Cubic DyFeCu12 from first principles

The starting structure is that of LaCoCu12 (Fm-3c), with La replaced by Dy, and Co replaced by Fe.

Method
VASP relaxed the atoms and the lattice in PBE, with PBE PAW potentials (Fe_pv, Cu, Dy_3), a 520 eV cutoff, Gaussian smearing of 0.1 eV and 4×4×4 k-points along the computed cell's own vectors. The spins are collinear and spin–orbit coupling is left out, so no moment has an orbital part. An atom's moment is the part within a sphere round it, so the atoms' moments needn't add up to the cell's. In a test, such moments on V to Ni lay typically 0.2 to 0.4 μB from measured ordered moments. In a test, a search of spin orders like the one below ended with antiparallel spins for three in four known antiferromagnets, and with parallel ones for seven in eight ferromagnets.

Computing times, on virtual CPUs of a shared Intel Xeon server
Method | k-points | Work | Runs | Total CPU time
PBE (VASP) | 4×4×4 | 1 cell of 28 atoms, relaxed | 3 | 3.2 h
A total includes any relaxation, mostly from another method's geometry, and further runs for band edges, spin states, other properties or references, whose cells and meshes can differ.

The 4f electrons of Dy are frozen in the core, as in Dy³⁺, so no computed moment includes theirs. By Hund's rules the free ion has 10 μB, from spin and orbit together, and a crystal's field can lower that. The PBE formation energy is against the pure elements, each relaxed by the same method, and has no fitted corrections. In a test on known compounds, such values lay typically 0.05 eV per atom from measured enthalpies, and over 0.18 in one case of ten. It doesn't show whether the crystal is stable against other compounds.

Results
Property | Method and value
Net spin moment of the 28-atom cell, without the 4f electrons of Dy | PBE gives 4.46 μB
Formation energy | PBE gives −0.014 eV/atom
Volume | PBE gives 13.70 Å³ per atom

In PBE the state given has parallel spins, and no gap or one of under 0.1 eV. Its spins started with sizes of 3 μB on Fe. The crystal was first relaxed from a start with parallel spins, and one other pattern of signs was then tried at that geometry. The first state is the one given. The other had antiparallel spins that cancel, and lay 20 meV per atom of Fe above it. An order that wasn't tried may lie lower. The relaxation kept the symmetry of the atoms and their starting spins. Any distortions of under 0.02 Å were then averaged out.

Structure
The crystal is cubic, Fm-3c (No. 226), with a = 11.533 Å. These and the sites are of the conventional cell, and the computed one has 28 atoms.

Element | Site | Position | Spin moment in PBE, without the 4f electrons of Dy (μB)
Fe | 8b | 0, 0, 0 | 2.42
Cu | 96i | 0, 0.1799, 0.1177 | 0.00
Dy | 8a | 1/4, 1/4, 1/4 | −0.06